Relaxed structures: PbBi2Te4

In PbBi2Te4, every Bi atom was replaced by Ga or Sb. Each began in the structure of PbBi2Te4, and the atoms and the lattice relaxed within its symmetry.

PbSb2Te4 (I-4m2), unstable to distortion according to a learned potential, relaxed in PBE (GPAW):
{"group": "I-4m2", "cell": {"a": 6.26, "c": 12.586}, "sites": [["Pb", "2a", 0, 0, 0], ["Sb", "2b", 0, 0, 0.5], ["Sb", "2d", 0, 0.5, 0.75], ["Te", "4e", 0, 0, 0.2582], ["Te", "4f", 0, 0.5, 0.5054]]}
